Relaxed structures: CrTi2HfC2N2

The C and N atoms of CrTi2HfC2N2 were arranged in different patterns on the sites that they share. All patterns used one cell of 16 atoms with 8 of these sites, and the atoms and the lattice relaxed.

CrTi2HfC2N2 (Cm), Cm order with 29% unlike pairs, spin-polarized, relaxed in r2SCAN (VASP):
{"group": "Cm", "cell": {"a": 10.104, "b": 3.093, "c": 10.676, "beta": 100.0}, "sites": [["C", "2a", 0.119, 0, 0.6944], ["C", "2a", 0.1263, 0.5, 0.4319], ["C", "2a", 0.3811, 0.5, 0.313], ["C", "2a", 0.383, 0, 0.5617], ["Cr", "2a", 0.0003, 0.5, 0.2542], ["Cr", "2a", 0.0036, 0.5, 0.7511], ["Hf", "2a", 0.2521, 0.5, 0.1283], ["Hf", "2a", 0.2543, 0.5, 0.6281], ["N", "2a", 0.1208, 0.5, 0.9356], ["N", "2a", 0.123, 0, 0.1834], ["N", "2a", 0.3726, 0.5, 0.8211], ["N", "2a", 0.3757, 0, 0.0585], ["Ti", "2a", 0.0036, 0, 0.4964], ["Ti", "2a", 0.2355, 0, 0.8721], ["Ti", "2a", 0.2548, 0, 0.3779], ["Ti", "2a", 0.4942, 0.5, 0.9921]]}

CrTi2HfC2N2 (Cm), Cm order with 29% unlike pairs, spin-polarized, relaxed in PBEsol (VASP):
{"group": "Cm", "cell": {"a": 9.983, "b": 3.066, "c": 10.53, "beta": 100.03}, "sites": [["C", "2a", 0.1148, 0, 0.6935], ["C", "2a", 0.1245, 0.5, 0.4298], ["C", "2a", 0.3846, 0.5, 0.3128], ["C", "2a", 0.385, 0, 0.5629], ["Cr", "2a", 0.0074, 0.5, 0.7486], ["Cr", "2a", 0.4988, 0, 0.2585], ["Hf", "2a", 0.25, 0.5, 0.1263], ["Hf", "2a", 0.2533, 0.5, 0.6286], ["N", "2a", 0.1198, 0.5, 0.934], ["N", "2a", 0.1213, 0, 0.187], ["N", "2a", 0.3726, 0.5, 0.8202], ["N", "2a", 0.3769, 0, 0.0585], ["Ti", "2a", 0.0037, 0, 0.4978], ["Ti", "2a", 0.2372, 0, 0.8738], ["Ti", "2a", 0.2556, 0, 0.3761], ["Ti", "2a", 0.4945, 0.5, 0.9915]]}

CrTi2HfC2N2 (Cm), Cm order with 58% unlike pairs, spin-polarized, relaxed in r2SCAN (VASP):
{"group": "Cm", "cell": {"a": 10.136, "b": 3.091, "c": 5.328, "beta": 100.36}, "sites": [["C", "2a", 0.1206, 0.5, 0.8732], ["C", "2a", 0.3754, 0, 0.1258], ["Cr", "2a", 0.4988, 0, 0.5074], ["Hf", "2a", 0.2495, 0.5, 0.2626], ["N", "2a", 0.1178, 0, 0.3912], ["N", "2a", 0.376, 0.5, 0.6358], ["Ti", "2a", 0.2415, 0, 0.7627], ["Ti", "2a", 0.4943, 0.5, 0.9929]]}

CrTi2HfC2N2 (Cm), Cm order with 58% unlike pairs, spin-polarized, relaxed in PBEsol (VASP):
{"group": "Cm", "cell": {"a": 10.002, "b": 3.068, "c": 5.271, "beta": 100.32}, "sites": [["C", "2a", 0.1197, 0.5, 0.8701], ["C", "2a", 0.3772, 0, 0.1279], ["Cr", "2a", 0.4995, 0, 0.508], ["Hf", "2a", 0.2478, 0.5, 0.2632], ["N", "2a", 0.1152, 0, 0.3919], ["N", "2a", 0.3763, 0.5, 0.6364], ["Ti", "2a", 0.2435, 0, 0.7609], ["Ti", "2a", 0.4947, 0.5, 0.9932]]}

CrTi2HfC2N2 (Cm), Cm order with 54% unlike pairs, spin-polarized, relaxed in r2SCAN (VASP):
{"group": "Cm", "cell": {"a": 10.112, "b": 3.089, "c": 10.657, "beta": 100.08}, "sites": [["C", "2a", 0.1183, 0, 0.6929], ["C", "2a", 0.1191, 0.5, 0.9354], ["C", "2a", 0.3729, 0.5, 0.3206], ["C", "2a", 0.3759, 0, 0.0633], ["Cr", "2a", 0.0036, 0.5, 0.7538], ["Cr", "2a", 0.4941, 0, 0.2571], ["Hf", "2a", 0.2456, 0.5, 0.1284], ["Hf", "2a", 0.2514, 0.5, 0.6325], ["N", "2a", 0.1179, 0, 0.1976], ["N", "2a", 0.1211, 0.5, 0.4393], ["N", "2a", 0.3748, 0.5, 0.8179], ["N", "2a", 0.3764, 0, 0.5627], ["Ti", "2a", 0.2418, 0, 0.8795], ["Ti", "2a", 0.2453, 0, 0.375], ["Ti", "2a", 0.4922, 0.5, 0.9952], ["Ti", "2a", 0.4975, 0.5, 0.5002]]}

CrTi2HfC2N2 (Cm), Cm order with 54% unlike pairs, spin-polarized, relaxed in PBEsol (VASP):
{"group": "Cm", "cell": {"a": 9.984, "b": 3.062, "c": 10.523, "beta": 100.08}, "sites": [["C", "2a", 0.1154, 0, 0.6951], ["C", "2a", 0.1177, 0.5, 0.9328], ["C", "2a", 0.3752, 0.5, 0.3183], ["C", "2a", 0.3771, 0, 0.0656], ["Cr", "2a", 0.0097, 0.5, 0.7532], ["Cr", "2a", 0.4881, 0, 0.2597], ["Hf", "2a", 0.2421, 0.5, 0.128], ["Hf", "2a", 0.2518, 0.5, 0.6324], ["N", "2a", 0.1147, 0, 0.1976], ["N", "2a", 0.1199, 0.5, 0.4377], ["N", "2a", 0.3754, 0.5, 0.8186], ["N", "2a", 0.379, 0, 0.5627], ["Ti", "2a", 0.245, 0, 0.8799], ["Ti", "2a", 0.2465, 0, 0.374], ["Ti", "2a", 0.4924, 0.5, 0.9961], ["Ti", "2a", 0.4978, 0.5, 0.4999]]}

CrTi2HfC2N2 (Cm), Cm order with 42% unlike pairs, spin-polarized, relaxed in r2SCAN (VASP):
{"group": "Cm", "cell": {"a": 10.094, "b": 3.086, "c": 10.675, "beta": 99.73}, "sites": [["C", "2a", 0.1155, 0, 0.6929], ["C", "2a", 0.1181, 0.5, 0.9385], ["C", "2a", 0.1206, 0.5, 0.436], ["C", "2a", 0.3743, 0.5, 0.8207], ["Cr", "2a", 0.4984, 0, 0.7573], ["Cr", "2a", 0.4999, 0, 0.2578], ["Hf", "2a", 0.2482, 0.5, 0.1281], ["Hf", "2a", 0.2493, 0.5, 0.6302], ["N", "2a", 0.121, 0, 0.1965], ["N", "2a", 0.3735, 0, 0.5594], ["N", "2a", 0.3754, 0, 0.0685], ["N", "2a", 0.376, 0.5, 0.3155], ["Ti", "2a", 0.242, 0, 0.8733], ["Ti", "2a", 0.2425, 0, 0.3798], ["Ti", "2a", 0.4942, 0.5, 0.995], ["Ti", "2a", 0.499, 0.5, 0.502]]}

CrTi2HfC2N2 (Cm), Cm order with 42% unlike pairs, spin-polarized, relaxed in PBEsol (VASP):
{"group": "Cm", "cell": {"a": 9.961, "b": 3.033, "c": 10.6, "beta": 99.43}, "sites": [["C", "2a", 0.1116, 0, 0.6959], ["C", "2a", 0.1184, 0.5, 0.4351], ["C", "2a", 0.1194, 0.5, 0.9362], ["C", "2a", 0.378, 0.5, 0.819], ["Cr", "2a", 0.0024, 0.5, 0.7667], ["Cr", "2a", 0.0032, 0.5, 0.2598], ["Hf", "2a", 0.2461, 0.5, 0.6284], ["Hf", "2a", 0.2476, 0.5, 0.1276], ["N", "2a", 0.1161, 0, 0.1955], ["N", "2a", 0.3728, 0, 0.5577], ["N", "2a", 0.3753, 0.5, 0.3155], ["N", "2a", 0.3779, 0, 0.0674], ["Ti", "2a", 0.2406, 0, 0.3757], ["Ti", "2a", 0.2485, 0, 0.8747], ["Ti", "2a", 0.4934, 0.5, 0.4966], ["Ti", "2a", 0.4965, 0.5, 0.9997]]}
